Relaxed structures: Hf3Au5

One point defect at a time was put into Hf3Au5: Au-on-Hf antisite (10-fold site); Au vacancy (site 2 of 3); Au vacancy (site 3 of 3). The perfect cell has 32 atoms. Its lattice was held, and the atoms relaxed.

A neutral Au-on-Hf antisite (10-fold site) in Hf3Au5 (P4/mmm), 32-atom cell, relaxed in r2SCAN:
{"group": "I4/mmm", "cell": {"a": 7.047, "c": 24.013}, "sites": [["Au", "2a", 0, 0, 0], ["Au", "4d", 0, 0.5, 0.25], ["Au", "4e", 0, 0, 0.1239], ["Au", "4e", 0, 0, 0.249], ["Au", "4e", 0, 0, 0.3758], ["Au", "8g", 0, 0.5, 0.1228], ["Au", "16m", 0.2453, 0.2453, 0.4397], ["Hf", "2b", 0, 0, 0.5], ["Hf", "4c", 0, 0.5, 0], ["Hf", "16m", 0.2498, 0.2498, 0.1818]]}

A neutral Au-on-Hf antisite (10-fold site) in Hf3Au5 (P4/mmm), 32-atom cell, relaxed in PBEsol:
{"group": "I4/mmm", "cell": {"a": 6.993, "c": 23.874}, "sites": [["Au", "2a", 0, 0, 0], ["Au", "4d", 0, 0.5, 0.25], ["Au", "4e", 0, 0, 0.1235], ["Au", "4e", 0, 0, 0.2496], ["Au", "4e", 0, 0, 0.3766], ["Au", "8g", 0, 0.5, 0.1224], ["Au", "16m", 0.246, 0.246, 0.4395], ["Hf", "2b", 0, 0, 0.5], ["Hf", "4c", 0, 0.5, 0], ["Hf", "16m", 0.2497, 0.2497, 0.182]]}

A neutral Au vacancy (site 2 of 3) in Hf3Au5 (P4/mmm), 32-atom cell, relaxed in r2SCAN:
{"group": "I4mm", "cell": {"a": 7.047, "c": 24.013}, "sites": [["Au", "2a", 0, 0, 0.2326], ["Au", "2a", 0, 0, 0.3762], ["Au", "2a", 0, 0, 0.6216], ["Au", "2a", 0, 0, 0.7499], ["Au", "2a", 0, 0, 0.877], ["Au", "4b", 0, 0.5, 0.1234], ["Au", "4b", 0, 0.5, 0.253], ["Au", "4b", 0, 0.5, 0.3784], ["Au", "8c", 0.2416, 0.2416, 0.0617], ["Au", "8c", 0.2491, 0.2491, 0.4403], ["Hf", "2a", 0, 0, 0.0009], ["Hf", "2a", 0, 0, 0.5014], ["Hf", "4b", 0, 0.5, 0.0015], ["Hf", "8c", 0.2477, 0.2477, 0.3179], ["Hf", "8c", 0.2492, 0.2492, 0.1814]]}

A neutral Au vacancy (site 2 of 3) in Hf3Au5 (P4/mmm), 32-atom cell, relaxed in PBEsol:
{"group": "I4mm", "cell": {"a": 6.993, "c": 23.874}, "sites": [["Au", "2a", 0, 0, 0.2362], ["Au", "2a", 0, 0, 0.3773], ["Au", "2a", 0, 0, 0.6215], ["Au", "2a", 0, 0, 0.7501], ["Au", "2a", 0, 0, 0.8775], ["Au", "4b", 0, 0.5, 0.1228], ["Au", "4b", 0, 0.5, 0.2509], ["Au", "4b", 0, 0.5, 0.3783], ["Au", "8c", 0.2417, 0.2417, 0.062], ["Au", "8c", 0.2496, 0.2496, 0.4401], ["Hf", "2a", 0, 0, 0.0009], ["Hf", "2a", 0, 0, 0.5015], ["Hf", "4b", 0, 0.5, 0.0014], ["Hf", "8c", 0.2479, 0.2479, 0.3177], ["Hf", "8c", 0.2485, 0.2485, 0.1817]]}

A neutral Au vacancy (site 3 of 3) in Hf3Au5 (P4/mmm), 32-atom cell, relaxed in r2SCAN:
{"group": "I4mm", "cell": {"a": 7.047, "c": 24.013}, "sites": [["Au", "2a", 0, 0, 0.1962], ["Au", "2a", 0, 0, 0.6904], ["Au", "2a", 0, 0, 0.8104], ["Au", "4b", 0, 0.5, 0.1896], ["Au", "4b", 0, 0.5, 0.3099], ["Au", "8c", 0.2326, 0.2326, 0.9989], ["Au", "8c", 0.2388, 0.2388, 0.3715], ["Au", "8c", 0.2493, 0.2493, 0.6277], ["Hf", "2a", 0, 0, 0.0711], ["Hf", "2a", 0, 0, 0.4356], ["Hf", "2a", 0, 0, 0.5662], ["Hf", "2a", 0, 0, 0.9273], ["Hf", "4b", 0, 0.5, 0.0678], ["Hf", "4b", 0, 0.5, 0.4304], ["Hf", "8c", 0.2478, 0.2478, 0.251]]}

A neutral Au vacancy (site 3 of 3) in Hf3Au5 (P4/mmm), 32-atom cell, relaxed in PBEsol:
{"group": "I4mm", "cell": {"a": 6.993, "c": 23.874}, "sites": [["Au", "2a", 0, 0, 0.1946], ["Au", "2a", 0, 0, 0.6904], ["Au", "2a", 0, 0, 0.8106], ["Au", "4b", 0, 0.5, 0.1896], ["Au", "4b", 0, 0.5, 0.3103], ["Au", "8c", 0.2355, 0.2355, 0.999], ["Au", "8c", 0.2391, 0.2391, 0.3712], ["Au", "8c", 0.2493, 0.2493, 0.628], ["Hf", "2a", 0, 0, 0.0702], ["Hf", "2a", 0, 0, 0.4353], ["Hf", "2a", 0, 0, 0.5662], ["Hf", "2a", 0, 0, 0.9279], ["Hf", "4b", 0, 0.5, 0.0678], ["Hf", "4b", 0, 0.5, 0.4309], ["Hf", "8c", 0.2471, 0.2471, 0.2511]]}
